Relaxed structures: Pt7Cu

Biaxial strain was applied to Pt7Cu in the (001) plane. Positive strain is tensile. The atoms and the rest of the lattice relaxed, so that the only stress is the imposed one.

Pt7Cu (Fm-3m), +1% biaxial strain in the (001) plane, relaxed in r2SCAN (VASP):
{"group": "I4/mmm", "cell": {"a": 5.579, "c": 7.713}, "sites": [["Cu", "2b", 0, 0, 0.5], ["Pt", "2a", 0, 0, 0], ["Pt", "4c", 0, 0.5, 0], ["Pt", "8f", 0.25, 0.25, 0.25]]}

Pt7Cu (Fm-3m), +1% biaxial strain in the (001) plane, relaxed in PBEsol (Quantum ESPRESSO):
{"group": "I4/mmm", "cell": {"a": 5.537, "c": 7.655}, "sites": [["Cu", "2b", 0, 0, 0.5], ["Pt", "2a", 0, 0, 0], ["Pt", "4c", 0, 0.5, 0], ["Pt", "8f", 0.25, 0.25, 0.25]]}

Pt7Cu (Fm-3m), +2% biaxial strain in the (001) plane, relaxed in r2SCAN (VASP):
{"group": "I4/mmm", "cell": {"a": 5.635, "c": 7.613}, "sites": [["Cu", "2b", 0, 0, 0.5], ["Pt", "2a", 0, 0, 0], ["Pt", "4c", 0, 0.5, 0], ["Pt", "8f", 0.25, 0.25, 0.25]]}

Pt7Cu (Fm-3m), +2% biaxial strain in the (001) plane, relaxed in PBEsol (Quantum ESPRESSO):
{"group": "I4/mmm", "cell": {"a": 5.592, "c": 7.557}, "sites": [["Cu", "2b", 0, 0, 0.5], ["Pt", "2a", 0, 0, 0], ["Pt", "4c", 0, 0.5, 0], ["Pt", "8f", 0.25, 0.25, 0.25]]}

Pt7Cu (Fm-3m), +3% biaxial strain in the (001) plane, relaxed in r2SCAN (VASP):
{"group": "I4/mmm", "cell": {"a": 5.69, "c": 7.51}, "sites": [["Cu", "2b", 0, 0, 0.5], ["Pt", "2a", 0, 0, 0], ["Pt", "4c", 0, 0.5, 0], ["Pt", "8f", 0.25, 0.25, 0.25]]}

Pt7Cu (Fm-3m), +3% biaxial strain in the (001) plane, relaxed in PBEsol (Quantum ESPRESSO):
{"group": "I4/mmm", "cell": {"a": 5.647, "c": 7.457}, "sites": [["Cu", "2b", 0, 0, 0.5], ["Pt", "2a", 0, 0, 0], ["Pt", "4c", 0, 0.5, 0], ["Pt", "8f", 0.25, 0.25, 0.25]]}

Pt7Cu (Fm-3m), +3% biaxial strain in the (001) plane, other dimensions held, relaxed in r2SCAN (VASP):
{"group": "I4/mmm", "cell": {"a": 5.69, "c": 7.812}, "sites": [["Cu", "2b", 0, 0, 0.5], ["Pt", "2a", 0, 0, 0], ["Pt", "4c", 0, 0.5, 0], ["Pt", "8f", 0.25, 0.25, 0.25]]}

Pt7Cu (Fm-3m), +3% biaxial strain in the (001) plane, other dimensions held, relaxed in PBEsol (Quantum ESPRESSO):
{"group": "I4/mmm", "cell": {"a": 5.647, "c": 7.753}, "sites": [["Cu", "2b", 0, 0, 0.5], ["Pt", "2a", 0, 0, 0], ["Pt", "4c", 0, 0.5, 0], ["Pt", "8f", 0.25, 0.25, 0.25]]}
